Relaxed structures: HfZrN2

The Zr and Hf atoms of HfZrN2 were arranged in different patterns on the sites that they share. All patterns used one cell of 12 atoms with 6 of these sites, and the atoms and the lattice relaxed.

HfZrN2 (P-6m2), P-6m2 order with 17% unlike pairs, relaxed in PBE (Quantum ESPRESSO):
{"group": "P-6m2", "cell": {"a": 3.173, "c": 16.424}, "sites": [["Hf", "1b", 0, 0, 0.5], ["Hf", "2h", "1/3", "2/3", 0.3341], ["N", "2i", "2/3", "1/3", 0.084], ["N", "2i", "2/3", "1/3", 0.2525], ["N", "2i", "2/3", "1/3", 0.4174], ["Zr", "1c", "1/3", "2/3", 0], ["Zr", "2g", 0, 0, 0.1674]]}

HfZrN2 (P-6m2), P-6m2 order with 50% unlike pairs, relaxed in PBE (Quantum ESPRESSO):
{"group": "P-6m2", "cell": {"a": 3.173, "c": 5.473}, "sites": [["Hf", "1d", "1/3", "2/3", 0.5], ["N", "2i", "2/3", "1/3", 0.2535], ["Zr", "1a", 0, 0, 0]]}

HfZrN2 (P3m1), relaxed in PBE (Quantum ESPRESSO):
{"group": "P3m1", "cell": {"a": 3.173, "c": 16.423}, "sites": [["Hf", "1a", 0, 0, 0.1644], ["Hf", "1a", 0, 0, 0.4977], ["Hf", "1b", "1/3", "2/3", 0.6637], ["N", "1c", "2/3", "1/3", 0.0824], ["N", "1c", "2/3", "1/3", 0.2467], ["N", "1c", "2/3", "1/3", 0.4158], ["N", "1c", "2/3", "1/3", 0.5806], ["N", "1c", "2/3", "1/3", 0.7453], ["N", "1c", "2/3", "1/3", 0.9139], ["Zr", "1a", 0, 0, 0.8303], ["Zr", "1b", "1/3", "2/3", 0.331], ["Zr", "1b", "1/3", "2/3", 0.9977]]}
